Trigonal Mn2Pt2GaBi from first principles

The starting structure is that of MnPtSn (F-43m), with Sn replaced by equal parts of Ga and Bi in one ordered arrangement.

How was it computed?
VASP relaxed the cell in PBE, with PBE PAW potentials (Mn_pv, Ga_d, Pt, Bi_d), a 500 eV cutoff, Gaussian smearing of 0.1 eV. That geometry also served for SCAN (GPAW).

Computing times, on virtual CPUs of a shared server
Method | k-points | One run
PBE (VASP) | 9×9×9 | not given
SCAN (GPAW) | 9×9×9 | 19 min on 8 CPUs
One run is the wall time to compute the 6-atom cell from scratch, at fixed geometry with those k-points, plus any analysis of its bands, orbitals and charges, which differs between methods.

The density of states is a broadened average over interpolated bands, and can be 20% or more from the value at the Fermi level itself. The formation energy's elemental references include antiferromagnetic fcc Mn. The spins were started parallel.

Where are the atoms?
The crystal is trigonal (R3m). Its primitive cell in extended XYZ format, in Å:
6
Lattice="2.1553 3.7331 0 -2.1553 3.7331 0 0 -2.4887 7.4126" pbc="T T T"
Mn 0 4.977 7.28
Mn 0 2.489 3.848
Ga 0 0 5.536
Pt 0 2.489 6.378
Pt 0 0 2.983
Bi 0 4.977 1.772

What does the calculation predict?
Property | PBE | SCAN
Formation energy (eV/atom) | −0.202 | n/a
Spin moment per atom (μB) | 1.27 | 1.38
Volume per atom (Å³) | 19.88 | n/a
Density of states within 0.4 eV of E_F (states/eV per atom) | 0.60 | 0.53

It has no band gap in PBE, and the states at the Fermi level are mainly Mn d and Pt d. Local-orbital PBEsol in the program SIESTA disagrees on the formation energy, giving −0.066 eV/atom.